Relaxed structures: MgCd3S2Te2

In MgCd3S2Te2, a fraction x of the S atoms was replaced by Se. Every composition used one cell of 8 atoms with 2 of these sites, and the atoms and the lattice relaxed.

MgCd3S2Te2 (Cm), relaxed in r2SCAN (VASP):
{"group": "Cm", "cell": {"a": 14.428, "b": 4.372, "c": 7.546, "beta": 100.98}, "sites": [["Cd", "2a", 0.0092, 0, 0.9796], ["Cd", "2a", 0.234, 0, 0.7179], ["Cd", "2a", 0.2653, 0.5, 0.2765], ["Mg", "2a", 0.4927, 0, 0.5267], ["S", "2a", 0.0525, 0, 0.6657], ["S", "2a", 0.3202, 0, 0.4482], ["Te", "2a", 0.0665, 0.5, 0.2068], ["Te", "2a", 0.3096, 0.5, 0.9287]]}

MgCd3S2Te2 (Cm), relaxed in PBEsol (VASP):
{"group": "Cm", "cell": {"a": 14.32, "b": 4.345, "c": 7.477, "beta": 100.89}, "sites": [["Cd", "2a", 0.2354, 0, 0.7237], ["Cd", "2a", 0.2653, 0.5, 0.2805], ["Cd", "2a", 0.4905, 0.5, 0.0211], ["Mg", "2a", 0.0077, 0.5, 0.4725], ["S", "2a", 0.1814, 0.5, 0.5528], ["S", "2a", 0.4463, 0.5, 0.3337], ["Te", "2a", 0.1897, 0, 0.0708], ["Te", "2a", 0.4337, 0, 0.795]]}

MgCd3S2Te2 (Cm), relaxed in TM (VASP):
{"group": "Cm", "cell": {"a": 14.342, "b": 4.353, "c": 7.485, "beta": 101.3}, "sites": [["Cd", "2a", 0.2339, 0, 0.7248], ["Cd", "2a", 0.2669, 0.5, 0.284], ["Cd", "2a", 0.4899, 0.5, 0.0189], ["Mg", "2a", 0.0075, 0.5, 0.4714], ["S", "2a", 0.1799, 0.5, 0.5524], ["S", "2a", 0.4485, 0.5, 0.3349], ["Te", "2a", 0.1902, 0, 0.0728], ["Te", "2a", 0.4331, 0, 0.7908]]}

MgCd3S2Te2 (Cm), relaxed in LDA (SIESTA):
{"group": "Cm", "cell": {"a": 14.222, "b": 4.326, "c": 7.418, "beta": 100.78}, "sites": [["Cd", "2a", 0.2356, 0, 0.7249], ["Cd", "2a", 0.2652, 0.5, 0.2813], ["Cd", "2a", 0.4893, 0.5, 0.0201], ["Mg", "2a", 0.0084, 0.5, 0.4704], ["S", "2a", 0.1826, 0.5, 0.555], ["S", "2a", 0.4457, 0.5, 0.3326], ["Te", "2a", 0.1891, 0, 0.0722], ["Te", "2a", 0.434, 0, 0.7935]]}

MgCd3SeSTe2 (Cm), relaxed in PBEsol (VASP):
{"group": "Cm", "cell": {"a": 14.496, "b": 4.388, "c": 7.565, "beta": 100.68}, "sites": [["Cd", "2a", 0.2394, 0, 0.7337], ["Cd", "2a", 0.2666, 0.5, 0.2713], ["Cd", "2a", 0.4928, 0.5, 0.0214], ["Mg", "2a", 0.0003, 0.5, 0.4708], ["S", "2a", 0.445, 0.5, 0.3293], ["Se", "2a", 0.1807, 0.5, 0.5514], ["Te", "2a", 0.1898, 0, 0.0718], ["Te", "2a", 0.4355, 0, 0.8003]]}

MgCd3SeSTe2 (Cm), relaxed in TM (VASP):
{"group": "Cm", "cell": {"a": 14.524, "b": 4.388, "c": 7.572, "beta": 100.93}, "sites": [["Cd", "2a", 0.2384, 0, 0.7336], ["Cd", "2a", 0.2679, 0.5, 0.2736], ["Cd", "2a", 0.4923, 0.5, 0.0206], ["Mg", "2a", 0.0003, 0.5, 0.4707], ["S", "2a", 0.4468, 0.5, 0.3316], ["Se", "2a", 0.1793, 0.5, 0.5501], ["Te", "2a", 0.1901, 0, 0.0726], ["Te", "2a", 0.435, 0, 0.7973]]}

MgCd3SeSTe2 (Cm), relaxed in LDA (SIESTA):
{"group": "Cm", "cell": {"a": 14.402, "b": 4.37, "c": 7.512, "beta": 100.62}, "sites": [["Cd", "2a", 0.2398, 0, 0.7356], ["Cd", "2a", 0.2667, 0.5, 0.2705], ["Cd", "2a", 0.4916, 0.5, 0.0209], ["Mg", "2a", 0.0007, 0.5, 0.4696], ["S", "2a", 0.4446, 0.5, 0.3282], ["Se", "2a", 0.1816, 0.5, 0.5526], ["Te", "2a", 0.1891, 0, 0.0728], ["Te", "2a", 0.4358, 0, 0.7997]]}

MgCd3Se2Te2 (Cm), relaxed in PBEsol (VASP):
{"group": "Cm", "cell": {"a": 14.658, "b": 4.442, "c": 7.648, "beta": 100.47}, "sites": [["Cd", "2a", 0.2414, 0, 0.7348], ["Cd", "2a", 0.2594, 0.5, 0.268], ["Cd", "2a", 0.4939, 0.5, 0.0123], ["Mg", "2a", 0.0048, 0.5, 0.4821], ["Se", "2a", 0.1831, 0.5, 0.557], ["Se", "2a", 0.4433, 0.5, 0.3271], ["Te", "2a", 0.1887, 0, 0.0683], ["Te", "2a", 0.4354, 0, 0.8004]]}
